Relaxed structures: PaN

The crystal structure of PaN was changed from rocksalt to NiAs type or wurtzite. The composition was held, and the atoms and the lattice relaxed within each structure's symmetry.

PaN (Fm-3m), relaxed in rev-vdW-DF2 (VASP):
{"group": "Fm-3m", "cell": {"a": 4.938}, "sites": [["N", "4b", 0, 0, 0.5], ["Pa", "4a", 0, 0, 0]]}

PaN (Fm-3m), relaxed in revTPSS (VASP):
{"group": "Fm-3m", "cell": {"a": 4.928}, "sites": [["N", "4b", 0, 0, 0.5], ["Pa", "4a", 0, 0, 0]]}

PaN (P63/mmc), relaxed in r2SCAN (our DFT code):
{"group": "P6_3/mmc", "cell": {"a": 3.423, "c": 6.043}, "sites": [["N", "2c", "1/3", "2/3", 0.25], ["Pa", "2a", 0, 0, 0]]}

PaN (P63/mmc), relaxed in PBEsol (our DFT code):
{"group": "P6_3/mmc", "cell": {"a": 3.384, "c": 5.995}, "sites": [["N", "2c", "1/3", "2/3", 0.25], ["Pa", "2a", 0, 0, 0]]}

PaN (P63/mmc), relaxed in rev-vdW-DF2 (VASP):
{"group": "P6_3/mmc", "cell": {"a": 3.404, "c": 6.069}, "sites": [["N", "2c", "1/3", "2/3", 0.25], ["Pa", "2a", 0, 0, 0]]}

PaN (P63/mmc), relaxed in revTPSS (VASP):
{"group": "P6_3/mmc", "cell": {"a": 3.389, "c": 6.072}, "sites": [["N", "2c", "1/3", "2/3", 0.25], ["Pa", "2a", 0, 0, 0]]}

PaN (P63mc), relaxed in r2SCAN (our DFT code):
{"group": "P6_3mc", "cell": {"a": 3.607, "c": 6.537}, "sites": [["N", "2b", "1/3", "2/3", 0.3571], ["Pa", "2b", "1/3", "2/3", 0.0189]]}

PaN (P63mc), relaxed in PBEsol (our DFT code):
{"group": "P6_3mc", "cell": {"a": 3.55, "c": 6.522}, "sites": [["N", "2b", "1/3", "2/3", 0.3556], ["Pa", "2b", "1/3", "2/3", 0.0204]]}

PaN (P63mc), relaxed in rev-vdW-DF2 (VASP):
{"group": "P6_3mc", "cell": {"a": 3.584, "c": 6.56}, "sites": [["N", "2b", "1/3", "2/3", 0.3562], ["Pa", "2b", "1/3", "2/3", 0.0198]]}

PaN (P63mc), relaxed in revTPSS (VASP):
{"group": "P6_3mc", "cell": {"a": 3.575, "c": 6.557}, "sites": [["N", "2b", "1/3", "2/3", 0.3558], ["Pa", "2b", "1/3", "2/3", 0.0202]]}
